Relaxed structures: ScInAlN3

In ScInAlN3, one Al atom in 4 was replaced by Si, Sn or Pb. All runs used one cell of 24 atoms, in which the atoms and the lattice relaxed.

ScInAlN3 (P2/m), relaxed in r2SCAN:
{"group": "P2/m", "cell": {"a": 5.427, "b": 3.129, "c": 7.666, "beta": 90.03}, "sites": [["Al", "2m", 0.3364, 0, 0.8376], ["In", "1c", 0, 0, 0.5], ["In", "1h", 0.5, 0.5, 0.5], ["N", "1a", 0, 0, 0], ["N", "1e", 0.5, 0.5, 0], ["N", "2m", 0.3435, 0, 0.3191], ["N", "2n", 0.1815, 0.5, 0.6874], ["Sc", "2n", 0.1692, 0.5, 0.1607]]}

Si substituting for Al in ScInAlN3 (P2/m), 1 in 4, relaxed in r2SCAN:
24
Lattice="-0.0502 -6.3929 0.0209 5.4942 -3.1529 0.0218 0.0414 3.1712 7.7482" pbc="T T T"
N 0.305 -6.416 0.235
Sc 4.492 -7.974 1.212
Al 1.851 -5.923 1.245
Sc 4.653 -4.784 1.271
Al 1.905 -3.049 1.474
N 3.419 -6.391 2.38
N 1.047 -4.614 2.373
N 3.601 -3.184 2.469
N 0.876 -1.79 2.582
In 0.051 -0.02 3.719
In 2.771 -4.783 3.941
In 2.748 -1.587 3.862
In 5.465 -6.433 3.992
N 4.576 -4.506 5.196
N 1.92 -3.229 5.318
N 1.943 -0.072 5.348
N 4.408 -1.225 5.573
Al 3.804 -3.042 6.372
Sc 0.741 -1.685 6.463
Si 3.186 -0.334 6.591
Sc 1.025 1.6 6.571
N 2.822 -1.734 7.628
N 5.338 -3.201 7.661
N 2.85 1.016 7.688

Si substituting for Al in ScInAlN3 (P2/m), 1 in 4, relaxed in PBEsol:
24
Lattice="-0.0304 -6.3413 0.0146 5.472 -3.1443 0.023 0.0376 3.153 7.7011" pbc="T T T"
N 0.287 -6.359 0.202
Sc 4.495 -7.925 1.209
Al 1.837 -5.958 1.26
Sc 4.635 -4.754 1.267
Al 1.883 -3.07 1.384
N 3.441 -6.348 2.368
N 1.013 -4.62 2.401
N 3.585 -3.174 2.441
N 0.905 -1.753 2.526
In 0.051 -0.017 3.716
In 2.742 -1.594 3.829
In 2.767 -4.749 3.907
In 5.451 -6.368 3.959
N 4.57 -4.519 5.183
N 1.933 -3.191 5.299
N 1.947 -0.057 5.302
N 4.407 -1.264 5.516
Al 3.759 -3.079 6.366
Sc 0.778 -1.663 6.436
Si 3.227 -0.281 6.529
Sc 0.995 1.588 6.513
N 5.361 -3.177 7.639
N 2.798 -1.647 7.63
N 2.856 1.104 7.609

Sn substituting for Al in ScInAlN3 (P2/m), 1 in 4, relaxed in r2SCAN:
24
Lattice="0 -6.3758 0 5.5228 -3.1879 0.0091 0.0129 3.1879 7.7698" pbc="T T T"
N 0.108 -6.376 0.073
N 0.228 -3.188 0.127
Al 1.87 -6.376 1.216
Sc 4.592 -7.952 1.265
Sc 4.592 -4.8 1.265
Al 1.704 -3.188 1.443
N 3.528 -3.188 2.379
N 3.669 -6.376 2.523
N 1.002 -4.786 2.452
N 1.002 -1.589 2.452
In 5.523 -6.376 3.927
In 2.764 -4.778 3.855
In 2.764 -1.597 3.855
In 0.017 0 3.85
N 1.874 -3.188 5.244
N 1.851 0 5.25
N 4.556 -4.699 5.3
N 4.556 -1.676 5.3
Al 3.51 -3.188 6.428
Sc 0.946 -1.572 6.55
Sn 3.662 0 6.571
Sc 0.946 1.572 6.55
N 2.82 -4.568 7.731
N 2.82 -1.808 7.731

Sn substituting for Al in ScInAlN3 (P2/m), 1 in 4, relaxed in PBEsol:
24
Lattice="0 -6.3441 0 5.508 -3.172 0.0099 0.0141 3.172 7.7351" pbc="T T T"
N 0.096 -6.344 0.066
N 0.161 -3.172 0.089
Al 1.856 -6.344 1.233
Sc 4.584 -7.913 1.27
Sc 4.584 -4.775 1.27
Al 1.737 -3.172 1.367
N 1.005 -4.759 2.425
N 3.547 -3.172 2.379
N 1.005 -1.585 2.425
N 3.659 -6.344 2.503
In 2.759 -4.751 3.843
In 2.759 -1.593 3.843
In 0.013 0 3.826
In 0.014 -3.172 3.883
N 1.877 -3.172 5.244
N 1.839 0 5.229
N 4.544 -4.676 5.286
N 4.544 -1.668 5.286
Al 3.55 -3.172 6.438
Sc 0.942 -1.571 6.509
Sn 3.662 0 6.54
Sc 0.942 1.571 6.509
N 2.785 -4.583 7.73
N 2.785 -1.761 7.73

Pb substituting for Al in ScInAlN3 (P2/m), 1 in 4, relaxed in r2SCAN:
24
Lattice="0 -6.4571 0 5.5365 -3.2286 0.0158 0.0225 3.2286 7.7993" pbc="T T T"
N 0.189 -6.457 0.134
N 0.289 -3.229 0.144
Al 1.901 -6.457 1.192
Sc 4.6 -8.048 1.281
Sc 4.6 -4.866 1.281
Al 1.666 -3.229 1.525
N 3.515 -3.229 2.352
N 3.682 -6.457 2.54
N 0.982 -4.829 2.497
N 0.982 -1.629 2.497
In 0.023 0 3.835
In 2.764 -4.844 3.875
In 2.764 -1.613 3.875
In 5.52 -6.457 3.98
N 1.784 0 5.211
N 4.593 -4.688 5.261
N 1.867 -3.229 5.267
N 4.593 -1.769 5.261
Al 3.524 -3.229 6.417
Sc 0.975 -1.591 6.581
Pb 3.67 0 6.641
Sc 0.975 1.591 6.581
N 2.856 -4.536 7.768
N 2.856 -1.921 7.768

Pb substituting for Al in ScInAlN3 (P2/m), 1 in 4, relaxed in PBEsol:
24
Lattice="0 -6.4143 0 5.5286 -3.2072 0.025 0.0355 3.2072 7.7647" pbc="T T T"
N 0.162 -6.414 0.12
N 0.239 -3.207 0.12
Al 1.853 -6.414 1.218
Sc 4.592 -7.992 1.288
Sc 4.592 -4.837 1.288
Al 1.703 -3.207 1.455
N 3.538 -3.207 2.358
N 1.009 -4.816 2.458
N 1.009 -1.599 2.458
N 3.727 -6.414 2.554
In 0.025 0 3.81
In 2.774 -4.81 3.864
In 2.774 -1.605 3.864
In 5.538 -6.414 3.956
N 1.781 0 5.194
N 4.595 -4.655 5.26
N 1.871 -3.207 5.258
N 4.595 -1.759 5.26
Al 3.557 -3.207 6.428
Sc 0.977 -1.583 6.545
Sc 0.977 1.583 6.545
Pb 3.681 0 6.607
N 2.835 -4.53 7.772
N 2.835 -1.884 7.772
